Relaxed structures: RuAs2

Biaxial strain was applied to RuAs2 in the (001) plane. Positive strain is tensile. The atoms and the rest of the lattice relaxed, so that the only stress is the imposed one.

RuAs2 (Pnnm), +1% biaxial strain in the (001) plane, relaxed in PBE (VASP):
{"group": "Pnnm", "cell": {"a": 5.54, "b": 6.304, "c": 2.995}, "sites": [["As", "4g", 0.1711, 0.3651, 0], ["Ru", "2a", 0, 0, 0]]}

RuAs2 (Pnnm), +1% biaxial strain in the (001) plane, relaxed in r2SCAN (our DFT code):
{"group": "Pnnm", "cell": {"a": 5.488, "b": 6.265, "c": 2.985}, "sites": [["As", "4g", 0.1708, 0.3666, 0], ["Ru", "2a", 0, 0, 0]]}

RuAs2 (Pnnm), +2% biaxial strain in the (001) plane, relaxed in PBE (VASP):
{"group": "Pnnm", "cell": {"a": 5.595, "b": 6.366, "c": 2.981}, "sites": [["As", "4g", 0.1713, 0.365, 0], ["Ru", "2a", 0, 0, 0]]}

RuAs2 (Pnnm), +2% biaxial strain in the (001) plane, relaxed in r2SCAN (our DFT code):
{"group": "Pnnm", "cell": {"a": 5.543, "b": 6.327, "c": 2.97}, "sites": [["As", "4g", 0.171, 0.3666, 0], ["Ru", "2a", 0, 0, 0]]}

RuAs2 (Pnnm), +3% biaxial strain in the (001) plane, relaxed in PBE (VASP):
{"group": "Pnnm", "cell": {"a": 5.65, "b": 6.428, "c": 2.968}, "sites": [["As", "4g", 0.1716, 0.365, 0], ["Ru", "2a", 0, 0, 0]]}

RuAs2 (Pnnm), +3% biaxial strain in the (001) plane, relaxed in r2SCAN (our DFT code):
{"group": "Pnnm", "cell": {"a": 5.597, "b": 6.39, "c": 2.957}, "sites": [["As", "4g", 0.1713, 0.3667, 0], ["Ru", "2a", 0, 0, 0]]}

RuAs2 (Pnnm), +3% biaxial strain in the (001) plane, other dimensions held, relaxed in PBE (VASP):
{"group": "Pnnm", "cell": {"a": 5.65, "b": 6.428, "c": 3.01}, "sites": [["As", "4g", 0.1725, 0.3652, 0], ["Ru", "2a", 0, 0, 0]]}

RuAs2 (Pnnm), +3% biaxial strain in the (001) plane, other dimensions held, relaxed in r2SCAN (our DFT code):
{"group": "Pnnm", "cell": {"a": 5.597, "b": 6.39, "c": 3.0}, "sites": [["As", "4g", 0.1722, 0.3669, 0], ["Ru", "2a", 0, 0, 0]]}
